Crystal record: Ni9ZnBi2 (P4/mmm)

This crystal was built from Ni9ZnSb2 (P4/mmm) by replacing Sb by Bi.

How was it computed?
Our DFT code relaxed the cell in r2SCAN, with our DFT code's soft PAW datasets, plane waves to 500 eV, Gaussian smearing of 0.1 eV. A copy was also relaxed with the hybrid HSE06 (our DFT code), PBEsol (our DFT code) and the machine-learned potential SevenNet-0.

Computing times, on virtual CPUs of a shared AMD EPYC server
Method | k-points | One run
r2SCAN (our DFT code) | 8×8×3 | 2.1 min on 1 CPU
PBEsol (our DFT code) | 8×8×3 | 76 s on 1 CPU
r2SCAN+SOC (VASP) | 8×8×3 | not given
r2SCAN (our DFT code, second run) | 8×8×3 | 82 s on 1 CPU
r2SCAN-L (VASP) | 8×8×3 | not given
MS0 (VASP) | 8×8×3 | not given
HSE06 (our DFT code) | 8×8×3 | 1.8 min on 16 CPUs
SevenNet-0 | n/a | under 1 s on 1 CPU
PBEsol+DMFT (w2dynamics) | 10×10×4 | not given
One run is the wall time to compute the 12-atom cell from scratch, at fixed geometry with those k-points, plus any analysis of its bands, orbitals and charges, which differs between methods. DMFT's k-points and times are for primitive cells, which can have fewer atoms, and one run covers its bands and all the iterations of its loop.

r2SCAN tends to overstate a metal's moments. HSE06 tends to make a metal's bands too wide and its moments too large, so a GGA is often nearer to measurement. The density of states is a broadened average over interpolated bands, and can be 20% or more from the value at the Fermi level itself. The spins were started parallel, and another order may lie lower.

Where are the atoms?
The crystal is tetragonal (P4/mmm). Its primitive cell in POSCAR format:
Ni9ZnBi2
1.0
3.7301 0 0
0 3.7301 0
0 0 10.966
Ni Zn Bi
9 1 2
Direct
0 0 0
0 0.5 0.5
0.5 0 0.5
0 0 0.3326
0 0 0.6674
0 0.5 0.1485
0 0.5 0.8515
0.5 0 0.1485
0.5 0 0.8515
0.5 0.5 0
0.5 0.5 0.321
0.5 0.5 0.679

What does the calculation predict?
Property | r2SCAN | HSE06 | PBEsol | SevenNet-0
Formation energy (eV/atom) | 0.108 | n/a | 0.032 | 0.049
Spin moment per atom (μB) | 0.08 | 0.26 | 0.04 | n/a
Volume per atom (Å³) | 12.71 | n/a | 12.55 | 13.09
Bulk modulus (GPa) | 165 | n/a | 174 | 142
Density of states within 0.4 eV of E_F (states/eV per atom) | 0.62 | 0.29 | 0.83 | n/a
Shear modulus (GPa) | 67 | n/a | 70 | 50

It has no band gap in r2SCAN, and the states at the Fermi level are mainly Ni d. It has none in HSE06 either. Local-orbital vdW-DF2 in the program SIESTA disagrees on the volume per atom, giving 14.41 Å³. Dynamical mean-field theory (PBEsol+DMFT in w2dynamics; U = 8.5 eV and J = 0.93 eV on Ni d) describes the paramagnet at 600 K. Such results depend on U and J. The paramagnet is a Fermi liquid. It has a mass enhancement of 1.9 and no large unscreened d moment.

What is known of its stability?
At 0 K, PBEsol finds no imaginary vibration at the zone centre. In r2SCAN it is unstable against its elements.